Relaxed structures: TiCo2

One point defect at a time was put into TiCo2: Ti vacancy; Co-on-Ti antisite; Co vacancy. The perfect cell has 24 atoms. Its lattice was held, and the atoms relaxed.

A neutral Co-on-Ti antisite in TiCo2 (Fd-3m), 24-atom cell, spin-polarized, relaxed in r2SCAN (VASP):
{"group": "P-43m", "cell": {"a": 6.578}, "sites": [["Co", "1a", 0, 0, 0], ["Co", "4e", 0.3755, 0.3755, 0.3755], ["Co", "12i", 0.1249, 0.1249, 0.3748], ["Ti", "3c", 0, 0.5, 0.5], ["Ti", "4e", 0.2345, 0.2345, 0.7655]]}

A neutral Co-on-Ti antisite in TiCo2 (Fd-3m), 24-atom cell, spin-polarized, relaxed in PBEsol (Quantum ESPRESSO):
{"group": "P-43m", "cell": {"a": 6.55}, "sites": [["Co", "1a", 0, 0, 0], ["Co", "4e", 0.3758, 0.3758, 0.3758], ["Co", "12i", 0.125, 0.125, 0.3736], ["Ti", "3c", 0, 0.5, 0.5], ["Ti", "4e", 0.2369, 0.2369, 0.7631]]}

A neutral Co vacancy in TiCo2 (Fd-3m), 24-atom cell, spin-polarized, relaxed in r2SCAN (VASP):
{"group": "R-3m", "cell": {"a": 9.303, "c": 11.394}, "sites": [["Co", "9e", 0, 0.5, 0], ["Co", "18g", 0, 0.2514, 0.5], ["Co", "18h", 0.0818, 0.1637, 0.1564], ["Ti", "6c", 0, 0, 0.3741], ["Ti", "18h", 0.0027, 0.5014, 0.3759]]}

A neutral Co vacancy in TiCo2 (Fd-3m), 24-atom cell, spin-polarized, relaxed in PBEsol (Quantum ESPRESSO):
{"group": "R-3m", "cell": {"a": 9.263, "c": 11.345}, "sites": [["Co", "9e", 0, 0.5, 0], ["Co", "18g", 0, 0.2506, 0.5], ["Co", "18h", 0.0821, 0.1642, 0.1604], ["Ti", "6c", 0, 0, 0.3763], ["Ti", "18h", 0.0018, 0.5009, 0.3758]]}
